Hf2V4CN5 (P3m1)

This crystal was modelled from Hf2Ti4CN5 (P3m1; itself made from TiN by substitution) by replacing Ti by V.

Method
Our DFT code relaxed the cell in r2SCAN, with our DFT code's soft PAW datasets, plane waves to 500 eV, Gaussian smearing of 0.1 eV. That geometry also served for the hybrid HSE06 (our DFT code). A copy was also relaxed with PBEsol (our DFT code).

Computing times, on virtual CPUs of a shared Intel Xeon server
Method | k-points | One run
r2SCAN (our DFT code) | 12×12×2 | 1.9 min on 1 CPU
r2SCAN (GPAW) | 12×12×2 | not given
PBEsol (our DFT code) | 12×12×2 | 66 s on 1 CPU
MS1 (VASP) | 12×12×2 | not given
HSE06 (our DFT code) | 11×11×2 | 96 s on 6 CPUs
PBEsol+DMFT (w2dynamics) | 14×14×4 | not given
One run is the wall time to compute the 12-atom cell from scratch, at fixed geometry with those k-points, plus any analysis of its bands, orbitals and charges, which differs between methods. DMFT's k-points and times are for primitive cells, which can have fewer atoms, and one run covers its bands and all the iterations of its loop.

A machine-learned potential finds that this structure, once disturbed, distorts and gains at least 6 meV per atom. The formation energy's elemental references include diamond-cubic C. HSE06 tends to make a metal's bands too wide and its moments too large, so a GGA is often nearer to measurement. The density of states is a broadened average over interpolated bands, and can be 20% or more from the value at the Fermi level itself.

Properties
Method | Formation energy (eV/atom) | Volume per atom (Å³) | Bulk modulus (GPa) | Density of states within 0.4 eV of E_F (states/eV per atom)
r2SCAN | −1.226 | 9.73 | n/a | 0.61
HSE06 | n/a | n/a | n/a | 0.41
PBEsol | −1.213 | 9.54 | 302 | 0.63

It has no band gap in r2SCAN, and the states at the Fermi level are mainly V d. It has none in HSE06 either. The hybrid HISS+SOC in our DFT code has no result, as its electronic state failed the program's own checks. Dynamical mean-field theory (PBEsol+DMFT in w2dynamics; U = 5.8 eV and J = 0.64 eV on V d; a static U of 6 eV on N p) describes the paramagnet at 600 K. Such results depend on U and J, and some true Mott insulators stay metals. The paramagnet is a Fermi liquid. It has a mass enhancement of 1.6 and unscreened d moments of up to 0.7 μB.

Stability
At 0 K, PBEsol finds no imaginary vibration at the zone centre, though the machine-learned potential PET-MAD-S 1.6 finds it unstable, with imaginary vibration in a supercell of 48 atoms (down to 190i cm⁻¹).

Structure
The crystal is trigonal (P3m1). Its primitive cell in POSCAR format:
Hf2V4CN5
1.0
3.0381 0 0
-1.519 2.6311 0
0 0 14.6036
C N V Hf
1 5 4 2
Direct
0.6667 0.3333 0.563
0.6667 0.3333 0.0935
0 0 0.2482
0.3333 0.6667 0.4024
0 0 0.7541
0.3333 0.6667 0.936
0 0 0.0119
0.3333 0.6667 0.1767
0.6667 0.3333 0.3224
0 0 0.489
0.3333 0.6667 0.655
0.6667 0.3333 0.8478